Relaxed structures: MgZnSSe

In MgZnSSe, one Se atom in 9 was replaced by Cl, Sb or Te. All runs used one cell of 36 atoms, in which the atoms and the lattice relaxed.

Cl substituting for Se in MgZnSSe (P3m1), 1 in 9, relaxed in PBEsol (VASP):
{"group": "R3m", "cell": {"a": 12.089, "c": 19.467}, "sites": [["Cl", "3a", 0, 0, 0.9593], ["Mg", "3a", 0, 0, 0.1629], ["Mg", "3a", 0, 0, 0.4958], ["Mg", "3a", 0, 0, 0.8299], ["Mg", "18c", 0.0004, 0.3337, 0.8279], ["S", "9b", 0.2206, 0.1103, 0.1223], ["S", "9b", 0.221, 0.1105, 0.791], ["S", "9b", 0.222, 0.111, 0.4572], ["Se", "3a", 0, 0, 0.2954], ["Se", "3a", 0, 0, 0.6289], ["Se", "18c", 0.0001, 0.3313, 0.2946], ["Zn", "9b", 0.2151, 0.4302, 0.6704], ["Zn", "9b", 0.221, 0.1105, 0.3379], ["Zn", "9b", 0.2217, 0.1109, 0.6704]]}

Sb substituting for Se in MgZnSSe (P3m1), 1 in 9, spin-polarized, relaxed in PBEsol (VASP):
{"group": "R3m", "cell": {"a": 12.016, "c": 19.729}, "sites": [["Mg", "3a", 0, 0, 0.1616], ["Mg", "3a", 0, 0, 0.495], ["Mg", "3a", 0, 0, 0.8161], ["Mg", "18c", 0.0022, 0.3335, 0.4966], ["S", "9b", 0.2202, 0.4404, 0.4525], ["S", "9b", 0.2207, 0.4414, 0.7934], ["S", "9b", 0.222, 0.444, 0.1231], ["Sb", "3a", 0, 0, 0.9554], ["Se", "3a", 0, 0, 0.2948], ["Se", "3a", 0, 0, 0.6274], ["Se", "18c", 0.0003, 0.3329, 0.9617], ["Zn", "9b", 0.2198, 0.4396, 0.676], ["Zn", "9b", 0.2213, 0.4425, 0.3352], ["Zn", "9b", 0.2215, 0.1108, 0.3382]]}

Te substituting for Se in MgZnSSe (P3m1), 1 in 9, relaxed in PBEsol (VASP):
{"group": "R3m", "cell": {"a": 12.065, "c": 19.566}, "sites": [["Mg", "3a", 0, 0, 0.1613], ["Mg", "3a", 0, 0, 0.4957], ["Mg", "3a", 0, 0, 0.8174], ["Mg", "18c", 0.0003, 0.3343, 0.1626], ["S", "9b", 0.2207, 0.4413, 0.4548], ["S", "9b", 0.2212, 0.4425, 0.7919], ["S", "9b", 0.2221, 0.111, 0.4569], ["Se", "3a", 0, 0, 0.2947], ["Se", "3a", 0, 0, 0.6288], ["Se", "18c", 0.0006, 0.3348, 0.9618], ["Te", "3a", 0, 0, 0.9591], ["Zn", "9b", 0.2174, 0.4348, 0.6732], ["Zn", "9b", 0.2214, 0.4428, 0.336], ["Zn", "9b", 0.2215, 0.1108, 0.3378]]}
